Monoclinic Na3LiAl4O8 from first principles

Na3LiAl4O8 was built from LiAlO2 (P41212) by replacing 75% of the Li by Na in an ordered pattern.

Structure relaxed by PBEsol in the program VASP. Relaxed separately: PBE (our DFT code).

Computing times, on virtual CPUs of a shared Intel Xeon (Granite Rapids) server
Method | k-points | One run
PBEsol (VASP) | 5×5×4 | not given
PBE (our DFT code) | 5×5×4 | 26 s on 1 CPU
One run is the wall time to compute the 16-atom cell from scratch, at fixed geometry with those k-points, plus any analysis of its bands, orbitals and charges, which differs between methods.

The crystal is monoclinic (C2). Its primitive cell in extended XYZ format, in Å:
16
Lattice="5.3055 -0.0778 0.0008 -0.0778 5.3055 -0.0008 0.0011 -0.0011 6.9075" pbc="T T T"
Na 3.715 1.534 1.696
Na 1.074 1.073 3.454
Na 1.535 3.714 5.212
Li 4.291 4.291 0
O 1.4 1.903 1.409
O 0.673 4.075 3.152
O 4.076 0.672 3.756
O 4.53 0.992 6.587
O 0.993 4.529 0.32
O 3.342 3.866 1.96
O 1.904 1.399 5.498
O 3.867 3.341 4.948
Al 4.245 4.244 3.454
Al 3.638 1.586 5.198
Al 1.587 3.637 1.709
Al 0.959 0.959 0

Na has 4 O at 2.23 to 2.38 Å; Li has 4 O at 2.04 to 2.22 Å; Al has 4 O at 1.75 to 1.79 Å.

At 0 K, PBEsol finds no imaginary vibration at the zone centre. Its PBEsol energy of mixing from LiAlO2 and NaAlO2 in the P41212 structure is +17 meV/atom.

Property | PBEsol | PBE
Band gap (eV) | 3.81 | 3.80
Formation energy (eV/atom) | −2.655 | −2.585
Volume per atom (Å³) | 12.15 | 12.47
Mean static permittivity | 6.8 | n/a
Bulk modulus (GPa) | 81 | n/a
Harmonic-mean electron mass (m_e) | 0.435 | 0.440
Harmonic-mean hole mass (m_e) | 2.49 | 2.57

In PBEsol the gap is direct; the valence edge is mainly O p; the conduction edge is mainly O s and Na s.